Computed properties of BiSb3S2Se4 (Pm)

This crystal was derived from Bi2SSe2 (R-3m) by replacing 75% of the Bi by Sb in an ordered pattern.

Method
We optimised the atoms and lattice with plane-wave r2SCAN+D3(BJ), keeping the symmetry. For comparison we relaxed it with the hybrid HSE06+D3(BJ) and rVV10.

Computing times, on virtual CPUs of a shared AMD EPYC server
Method | k-points | One run
r2SCAN+D3(BJ) | 6×4×3 | 2.3 min on 1 CPU
rVV10 | 6×4×3 | 94 s on 1 CPU
HISS | 4×2×2 | 2.3 min on 1 CPU
HSE06+D3(BJ) | 4×3×2 | 1.8 min on 2 CPUs
One run is the wall time to compute the 10-atom cell from scratch, at fixed geometry with those k-points, plus any analysis of its bands, orbitals and charges, which differs between methods. Semilocal runs correct the energies, forces and stresses of HSE06+D3(BJ) for a coarse k-mesh, and a single run's time leaves them out.

Spin-orbit coupling is left out of the properties listed below, though the crystal holds Bi and Sb. The formation energy's elemental references include the S8 molecule. HSE06+D3(BJ): In tests on layered crystals, this functional made a layer's own lattice about 1% too small, and put the layers about 3% too close. The HSE06+D3(BJ) k-mesh is coarse, which can put its gap about 0.05 eV off.

Properties
Property | r2SCAN+D3(BJ) | HSE06+D3(BJ) | rVV10
Band gap (eV) | 0.39 | 0.23 | 0.00
Formation energy (eV/atom) | −0.342 | −0.334 | −0.337
Volume per atom (Å³) | 26.95 | 25.14 | 27.62
Bulk modulus (GPa) | 24 | n/a | 36

In r2SCAN+D3(BJ) the gap is direct in this ordered cell; the valence edge is mainly Se p. The hybrid HISS in a DFT program disagrees on the band gap, giving 0.76 eV.

Stability
At 0 K, rVV10 finds no imaginary vibration at the zone centre.

Structure
{"space_group": "Pm (No. 6)", "abc_angstrom": [7.052, 3.999, 9.841], "angles": [90, 103.76, 90], "sites": [["S", "1a", 0.022, 0, 0.0069], ["S", "1b", 0.486, 0.5, 0.9983], ["Se", "1a", 0.7939, 0, 0.3551], ["Se", "1b", 0.2732, 0.5, 0.3426], ["Se", "1a", 0.2353, 0, 0.6481], ["Se", "1b", 0.7042, 0.5, 0.6492], ["Bi", "1b", 0.1114, 0.5, 0.8194], ["Sb", "1a", 0.5963, 0, 0.8062], ["Sb", "1b", 0.8987, 0.5, 0.2013], ["Sb", "1a", 0.379, 0, 0.173]]}